Computed properties of KGeBi (P63mc)

This crystal was modelled from RbSnBi (P63mc) by replacing Sn by Ge, then replacing Rb by K.

The geometry is from r2SCAN (VASP, 500 eV cutoff) under symmetry constraints. Values from PBEsol (VASP), the machine-learned potential PET-OMat-S and GAM (VASP) follow a separate relaxation.

Computing times, on virtual CPUs of a shared Intel Xeon server
Method | k-points | One run
r2SCAN (VASP) | 7×7×2 | not given
r2SCAN (GPAW) | 7×7×2 | 5.7 min on 2 CPUs
PBEsol (VASP) | 7×7×2 | not given
GAM (VASP) | 7×7×2 | not given
HSE06 (VASP) | 10×10×4 | not given
PET-OMat-S | n/a | under 1 s on 1 CPU
One run is the wall time to compute the 6-atom cell from scratch, at fixed geometry with those k-points, plus any analysis of its bands, orbitals and charges, which differs between methods. HSE06 (VASP) takes its exact exchange from every second k-point along each axis.

GAM is a nonseparable gradient functional of the Minnesota family, made for molecules, including those with transition metals.

The crystal is hexagonal (P63mc). Its primitive cell in POSCAR format:
KGeBi
1.0
3.6985 0 -2.1353
-3.6985 0 -2.1353
0 12.9735 0
K Ge Bi
2 2 2
Direct
0.3333 0.6667 0.0094
0.6667 0.3333 0.5094
0 0 0.1944
0 0 0.6944
0.3333 0.6667 0.3
0.6667 0.3333 0.8

Property | r2SCAN | PBEsol | PET-OMat-S | GAM
Formation energy (eV/atom) | −0.238 | −0.166 | −0.158 | −0.102
Volume per atom (Å³) | 34.15 | 33.41 | 35.67 | 38.07
Bulk modulus (GPa) | n/a | n/a | 21 | n/a

At 0 K, PET-OMat-S finds no imaginary vibration in a supercell of 24 atoms.